Relaxed structures: PbSi3CGe3

In PbSi3CGe3, every Pb atom was replaced by Nb or Hf. Each began in the structure of PbSi3CGe3, and the atoms and the lattice relaxed within its symmetry.

PbSi3CGe3 (R3m), relaxed in HSE12:
{"group": "R3m", "cell": {"a": 3.865, "c": 37.848}, "sites": [["C", "3a", 0, 0, 0.1952], ["Ge", "3a", 0, 0, 0.4368], ["Ge", "3a", 0, 0, 0.6853], ["Ge", "3a", 0, 0, 0.9338], ["Pb", "3a", 0, 0, 0.5086], ["Si", "3a", 0, 0, 0.2448], ["Si", "3a", 0, 0, 0.7487], ["Si", "3a", 0, 0, 0.9969]]}

NbSi3CGe3 (R3m), relaxed in r2SCAN:
{"group": "R3m", "cell": {"a": 3.798, "c": 36.284}, "sites": [["C", "3a", 0, 0, 0.1834], ["Ge", "3a", 0, 0, 0.4448], ["Ge", "3a", 0, 0, 0.6873], ["Ge", "3a", 0, 0, 0.9307], ["Nb", "3a", 0, 0, 0.5168], ["Si", "3a", 0, 0, 0.2361], ["Si", "3a", 0, 0, 0.7536], ["Si", "3a", 0, 0, 0.9973]]}

NbSi3CGe3 (R3m), relaxed in PBEsol:
{"group": "R3m", "cell": {"a": 3.774, "c": 36.263}, "sites": [["C", "3a", 0, 0, 0.8179], ["Ge", "3a", 0, 0, 0.0696], ["Ge", "3a", 0, 0, 0.3121], ["Ge", "3a", 0, 0, 0.5538], ["Nb", "3a", 0, 0, 0.4823], ["Si", "3a", 0, 0, 0.0028], ["Si", "3a", 0, 0, 0.246], ["Si", "3a", 0, 0, 0.7654]]}

NbSi3CGe3 (R3m), relaxed in HSE06:
{"group": "R3m", "cell": {"a": 3.79, "c": 36.291}, "sites": [["C", "3a", 0, 0, 0.1829], ["Ge", "3a", 0, 0, 0.4451], ["Ge", "3a", 0, 0, 0.6876], ["Ge", "3a", 0, 0, 0.9306], ["Nb", "3a", 0, 0, 0.5169], ["Si", "3a", 0, 0, 0.2356], ["Si", "3a", 0, 0, 0.7539], ["Si", "3a", 0, 0, 0.9974]]}

HfSi3CGe3 (R3m), relaxed in PBEsol:
{"group": "R3m", "cell": {"a": 3.811, "c": 37.199}, "sites": [["C", "3a", 0, 0, 0.1896], ["Ge", "3a", 0, 0, 0.4407], ["Ge", "3a", 0, 0, 0.6863], ["Ge", "3a", 0, 0, 0.9325], ["Hf", "3a", 0, 0, 0.5131], ["Si", "3a", 0, 0, 0.2403], ["Si", "3a", 0, 0, 0.7507], ["Si", "3a", 0, 0, 0.9968]]}

HfSi3CGe3 (R3m), relaxed in HSE12:
{"group": "R3m", "cell": {"a": 3.824, "c": 37.271}, "sites": [["C", "3a", 0, 0, 0.8096], ["Ge", "3a", 0, 0, 0.0672], ["Ge", "3a", 0, 0, 0.314], ["Ge", "3a", 0, 0, 0.5603], ["Hf", "3a", 0, 0, 0.4874], ["Si", "3a", 0, 0, 0.003], ["Si", "3a", 0, 0, 0.2497], ["Si", "3a", 0, 0, 0.7588]]}

HfSi3CGe3 (R3m), relaxed in HSE06:
{"group": "R3m", "cell": {"a": 3.829, "c": 37.308}, "sites": [["C", "3a", 0, 0, 0.8098], ["Ge", "3a", 0, 0, 0.0673], ["Ge", "3a", 0, 0, 0.314], ["Ge", "3a", 0, 0, 0.5601], ["Hf", "3a", 0, 0, 0.4873], ["Si", "3a", 0, 0, 0.003], ["Si", "3a", 0, 0, 0.2496], ["Si", "3a", 0, 0, 0.759]]}
